Tetragonal Ni12Ge2AlSi from first principles

Ni12Ge2AlSi was derived from Ni6GeSi (P4/mmm) by replacing 50% of the Si by Al in an ordered pattern.

Structure relaxed by PBE in the program VASP. Relaxed separately: the machine-learned potential MACE-MPA-0.

Computing times, on virtual CPUs of a shared server
Method | k-points | One run
PBE (VASP) | 7×7×7 | 4.3 min on 16 CPUs
MACE-MPA-0 | n/a | under 1 s on 1 CPU
One run is the wall time to compute the 16-atom cell from scratch, at fixed geometry with those k-points, plus any analysis of its bands, orbitals and charges, which differs between methods.

The density of states is a broadened average over interpolated bands, and can be 20% or more from the value at the Fermi level itself. The orbitals' densities at the program's own Fermi level add up to more than the PBE density of states. Two such values in three are over 10% too low, and some by half. The spins were started parallel, and another order may lie lower.

The crystal is tetragonal (I4/mmm). Its primitive cell in extended XYZ format, in Å:
16
Lattice="3.5573 -3.5573 0 -3.5573 -3.5573 0 0 3.5573 -7.1132" pbc="T T T"
Al 0 -3.557 -3.557
Si 0 0 -3.557
Ni -1.779 -1.779 0
Ni 1.779 -1.779 0
Ni 1.779 -1.779 -3.557
Ni -1.779 -1.779 -3.557
Ni 1.761 0 -5.308
Ni -1.761 0 -5.308
Ni -1.796 -3.557 -1.805
Ni 1.796 -3.557 -1.805
Ni 0 1.761 -5.308
Ni 0 -1.761 -5.308
Ni 0 -5.353 -1.805
Ni 0 -1.761 -1.805
Ge 0 -3.557 -7.083
Ge 0 -3.557 -0.031

Property | Method and value
Formation energy (eV/atom) | PBE gives −0.368, MACE-MPA-0 gives −0.356
Spin moment per atom (μB) | PBE gives 0.03
Volume per atom (Å³) | PBE gives 11.25, MACE-MPA-0 gives 11.22
Bulk modulus (GPa) | MACE-MPA-0 gives 183
Density of states within 0.4 eV of E_F (states/eV per atom) | PBE gives 0.66

It has no band gap in PBE, and the states at the Fermi level are mainly Ni d.

At 0 K, MACE-MPA-0 finds no imaginary vibration in a supercell of 64 atoms.